Relaxed structures: VFePd3Ni3

In VFePd3Ni3, a fraction x of the Fe atoms was replaced by Co. Every composition used one cell of 16 atoms with 2 of these sites, and the atoms and the lattice relaxed.

VCoPd3Ni3 (P-4m2), spin-polarized, relaxed in PBEsol (GPAW):
{"group": "P-4m2", "cell": {"a": 3.679, "c": 7.313}, "sites": [["Co", "1a", 0, 0, 0], ["Ni", "1b", 0.5, 0.5, 0], ["Ni", "2g", 0, 0.5, 0.2413], ["Pd", "1c", 0.5, 0.5, 0.5], ["Pd", "2g", 0, 0.5, 0.7597], ["V", "1d", 0, 0, 0.5]]}
